In2BiSbSe4Te2 (Cm)

This crystal was modelled from InSbSe2Te (Cm; itself made from In2Se3 by substitution) by replacing 50% of the Sb by Bi in an ordered pattern.

The geometry is from r2SCAN+D3(BJ) (our DFT code, 500 eV cutoff) under symmetry constraints. Values from the hybrid HSE06+D3(BJ) (our DFT code) and rVV10 (our DFT code) follow a separate relaxation.

Computing times, on virtual CPUs of a shared AMD EPYC server
Method | k-points | One run
r2SCAN+D3(BJ) (our DFT code) | 7×7×7 | 4.6 min on 2 CPUs
rVV10 (our DFT code) | 7×7×7 | 3.6 min on 2 CPUs
r2SCAN (VASP) | 7×7×7 | not given
HLE17 (VASP) | 7×7×7 | not given
HSE06+D3(BJ) (our DFT code) | 4×4×4 | 96 s on 4 CPUs
One run is the wall time to compute the 10-atom cell from scratch, at fixed geometry with those k-points, plus any analysis of its bands, orbitals and charges, which differs between methods. Semilocal runs correct the energies, forces and stresses of HSE06+D3(BJ) (our DFT code) for a coarse k-mesh, and a single run's time leaves them out.

Spin-orbit coupling is left out of the properties listed below, though the crystal holds Bi, Sb and Te. HSE06+D3(BJ) (our DFT code): In tests on layered crystals, this functional made a layer's own lattice about 1% too small, and put the layers about 3% too close. The HSE06+D3(BJ) k-mesh is coarse, which can put its gap about 0.05 eV off.

The crystal is monoclinic (Cm). Its primitive cell in POSCAR format:
In2BiSbSe4Te2
1.0
-3.5389 2.0432 -0.0053
3.5376 6.1274 0.0073
3.5517 2.0397 -9.8834
Se In Bi Sb Te
4 2 1 1 2
Direct
0.9898 0.0111 0.9796
0.491 0.5075 0.982
0.8368 0.4977 0.6735
0.3371 0.9944 0.6743
0.4018 0.2642 0.8037
0.9046 0.7622 0.8091
0.5875 0.7448 0.1749
0.0915 0.244 0.183
0.1804 0.4808 0.3607
0.6796 0.9933 0.3592

Property | r2SCAN+D3(BJ) | HSE06+D3(BJ) | rVV10
Band gap (eV) | 0.37 | 0.37 | 0.09
Formation energy (eV/atom) | −0.461 | −0.436 | −0.339
Volume per atom (Å³) | 28.59 | 26.95 | 29.92
Bulk modulus (GPa) | n/a | n/a | 35
Harmonic-mean hole mass (m_e) | 0.43 | 0.37 | n/a
Shear modulus (GPa) | n/a | n/a | 13

In r2SCAN+D3(BJ) the gap is indirect; the valence edge is mainly Se p and Te p. HLE17 in the program VASP disagrees on the band gap, giving 0.72 eV.

At 0 K, r2SCAN+D3(BJ) finds no imaginary vibration at the zone centre.